Trigonal Ga5AlAs5Sb from first principles

The starting structure is that of GaAs (P6_3mc), with 1/6 of the Ga replaced by Al and 1/6 of the As replaced by Sb in one ordered arrangement.

How was it computed?
We optimised the atoms and lattice with plane-wave PBEsol, keeping the symmetry. For comparison we relaxed it with the machine-learned potential PET-OMat-S.

Computing times, on virtual CPUs of a shared Intel Xeon (Granite Rapids) server
Method | k-points | One run
PBEsol | 7×7×1 | 1.7 min on 1 CPU
r2SCAN | 7×7×1 | 65 s on 1 CPU
B3LYP | 4×4×1 | 4.3 min on 4 CPUs
PET-OMat-S | n/a | under 1 s on 1 CPU
One run is the wall time to compute the 12-atom cell from scratch, at fixed geometry with those k-points, plus any analysis of its bands, orbitals and charges, which differs between methods.

The hardness isn't simulated, but is estimated as 0.151 times the shear modulus, by Teter's empirical rule. In tests on known covalent crystals, that was typically within 20% of the measured hardness, and at times 50% off. It leaves out the hardening of real samples by alloying, dopants and other defects.

Where are the atoms?
data_Ga5AlAs5Sb
_symmetry_space_group_name_H-M 'P3m1'
_symmetry_Int_Tables_number 156
_cell_length_a 4.046
_cell_length_b 4.046
_cell_length_c 20.033
_cell_angle_alpha 90
_cell_angle_beta 90
_cell_angle_gamma 120
loop_
_atom_site_label
_atom_site_fract_x
_atom_site_fract_y
_atom_site_fract_z
Al1 0.3333 0.6667 0.3312
Ga1 0.6667 0.3333 0.1683
Ga2 0.3333 0.6667 0.6581
Ga3 0.6667 0.3333 0.495
Ga4 0.3333 0.6667 0.0051
Ga5 0.6667 0.3333 0.8429
As1 0.3333 0.6667 0.1281
As2 0.6667 0.3333 0.2913
As3 0.3333 0.6667 0.4546
As4 0.6667 0.3333 0.6183
As5 0.6667 0.3333 0.9649
Sb1 0.3333 0.6667 0.7903

What does the calculation predict?
Property | Method and value
Formation energy (eV/atom) | PBEsol gives −0.270, PET-OMat-S gives −0.302
Bulk modulus (GPa) | PBEsol gives 65, PET-OMat-S gives 56
Vickers hardness estimate (GPa) | PET-OMat-S gives 5.2
Shear modulus (GPa) | PET-OMat-S gives 34

The tight-binding model GFN1-xTB disagrees on the Vickers hardness estimate, giving 3.8 GPa. r2SCAN in a DFT program disagrees on the Vickers hardness estimate, giving 6.6 GPa.

What is known of its stability?
At 0 K, PBEsol finds no imaginary vibration at the zone centre.